Relaxed structures: BaBi2Al2O7

The amount of Cd in BaBi2Al2O7 was varied, by putting it in place of one Al atom in cells of 48 and 24 atoms. In each cell the atoms and the lattice relaxed.

BaBi2Al2O7 (R32), relaxed in vdW-DF2 (SIESTA):
{"group": "R32", "cell": {"a": 5.715, "c": 24.678}, "sites": [["Al", "6c", 0, 0, 0.4281], ["Ba", "3a", 0, 0, 0], ["Bi", "6c", 0, 0, 0.2172], ["O", "3b", 0, 0, 0.5], ["O", "18f", 0.0151, 0.3918, 0.07]]}

Cd substituting for Al in BaBi2Al2O7 (R32), 25% Cd, spin-polarized, relaxed in HSE06 (our DFT code):
24
Lattice="-5.6064 -0.0569 0.1598 2.754 -4.8328 -0.0425 2.3314 -1.7119 16.0351" pbc="T T T"
O -3.831 -2.817 1.311
O -0.777 -4.326 1.868
Cd -2.542 -1.396 2.24
O -0.474 -1.164 2.257
Bi 0.485 -2.901 2.688
O -3.533 -2.094 4.185
Bi 2.269 -5.049 5.302
Al -3.335 -1.942 5.951
O -1.639 -1.644 6.334
O -1.588 -5.459 6.505
O 1.733 -3.423 6.477
Ba -0.503 -3.444 8.13
O -1.556 -1.37 9.726
O 1.742 -3.365 9.76
O -1.657 -5.246 9.939
Al 2.284 -4.952 10.331
Bi -3.184 -1.759 10.944
O 2.176 -5.027 12.063
Bi -0.191 -3.348 13.328
Al 2.512 -4.994 13.771
O -1.382 -4.76 14.236
O 1.472 -3.75 14.481
O -0.695 -1.73 14.511
Ba -0.252 -6.508 16.073

Cd substituting for Al in BaBi2Al2O7 (R32), 25% Cd, spin-polarized, relaxed in PBEsol (our DFT code):
24
Lattice="-5.5275 -0.0506 0.0724 2.7199 -4.8416 -0.0365 2.5323 -1.5959 15.4368" pbc="T T T"
O 1.53 -2.733 0.974
O -1.008 -4.325 1.873
Cd -2.654 -1.384 1.932
O -0.624 -1.11 2.266
Bi 0.326 -2.912 2.627
O -3.532 -2.056 3.917
Bi 2.629 -4.97 4.963
Al -3.031 -1.929 5.637
O -1.28 -1.701 5.775
O -1.238 -5.426 6.266
O 2.023 -3.425 6.283
Ba -0.262 -3.35 7.737
O -1.315 -1.217 9.218
O 1.876 -3.198 9.391
O -1.379 -4.99 9.676
Al 2.416 -4.797 9.935
Bi -2.884 -1.624 10.544
O 2.037 -4.957 11.655
Bi 0.078 -3.267 12.749
Al 2.628 -4.968 13.318
O -1.145 -4.801 13.456
O 1.63 -3.712 14.075
O -0.478 -1.708 14.07
Ba -0.12 -6.426 15.403

Cd substituting for Al in BaBi2Al2O7 (R32), 25% Cd, spin-polarized, relaxed in r2SCAN (our DFT code):
24
Lattice="-5.5704 -0.0471 0.0953 2.744 -4.8491 -0.0572 2.4915 -1.5696 15.6488" pbc="T T T"
O 1.584 -2.756 1.05
O -0.942 -4.317 1.847
Cd -2.64 -1.391 2.008
O -0.589 -1.147 2.282
Bi 0.365 -2.921 2.674
O -3.558 -2.023 4.001
Bi 2.567 -4.963 5.051
Al -3.118 -1.9 5.73
O -1.384 -1.636 5.921
O -1.338 -5.437 6.338
O 1.99 -3.403 6.34
Ba -0.312 -3.342 7.853
O -1.387 -1.2 9.388
O 1.89 -3.212 9.508
O -1.457 -5.057 9.735
Al 2.41 -4.812 10.055
Bi -2.97 -1.623 10.674
O 2.138 -4.948 11.778
Bi -0.017 -3.233 12.944
Al 2.602 -4.927 13.463
O -1.237 -4.701 13.741
O 1.572 -3.696 14.201
O -0.529 -1.66 14.227
Ba -0.167 -6.407 15.617

Cd substituting for Al in BaBi2Al2O7 (R32), 25% Cd, spin-polarized, relaxed in r2SCAN+D3(BJ)-ATM (our DFT code):
24
Lattice="-5.5336 -0.0439 0.0648 2.7284 -4.8446 -0.0613 2.5556 -1.5078 15.3592" pbc="T T T"
O 1.506 -2.747 0.985
O -1.003 -4.307 1.838
Cd -2.659 -1.382 1.871
O -0.63 -1.14 2.259
Bi 0.324 -2.918 2.641
O -3.549 -1.996 3.882
Bi 2.674 -4.919 4.896
Al -3.014 -1.88 5.587
O -1.274 -1.629 5.701
O -1.23 -5.412 6.204
O 2.087 -3.389 6.23
Ba -0.239 -3.297 7.672
O -1.309 -1.138 9.175
O 1.938 -3.144 9.324
O -1.365 -4.968 9.594
Al 2.449 -4.745 9.861
Bi -2.868 -1.574 10.485
O 2.093 -4.894 11.572
Bi 0.077 -3.173 12.673
Al 2.639 -4.886 13.237
O -1.16 -4.666 13.391
O 1.612 -3.664 13.986
O -0.437 -1.628 14.006
Ba -0.118 -6.342 15.294

Cd substituting for Al in BaBi2Al2O7 (R32), 25% Cd, spin-polarized, relaxed in vdW-DF2 (SIESTA):
24
Lattice="-5.7384 -0.0773 0.0398 2.803 -5.0213 -0.018 2.7071 -1.6646 15.4803" pbc="T T T"
O 1.436 -2.796 0.89
Cd -2.826 -1.506 1.851
O -1.22 -4.586 2.141
O -0.761 -1.089 2.307
Bi 0.223 -3.025 2.688
O -3.557 -2.428 3.895
Bi 2.869 -5.071 4.92
Al -2.965 -2.026 5.609
O -1.155 -1.836 5.604
O -1.048 -5.597 6.158
O 2.359 -3.498 6.431
Ba -0.192 -3.464 7.699
O -1.338 -1.167 9.104
O 1.826 -3.302 9.598
O -1.457 -5.061 9.674
Al 2.502 -4.949 9.961
Bi -2.967 -1.607 10.526
O 2.14 -5.306 11.7
Bi 0.104 -3.418 12.775
Al 2.764 -5.206 13.386
O -1.168 -5.092 13.399
O 1.757 -3.894 14.137
O -0.406 -1.79 14.205
Ba -0.123 -6.711 15.446
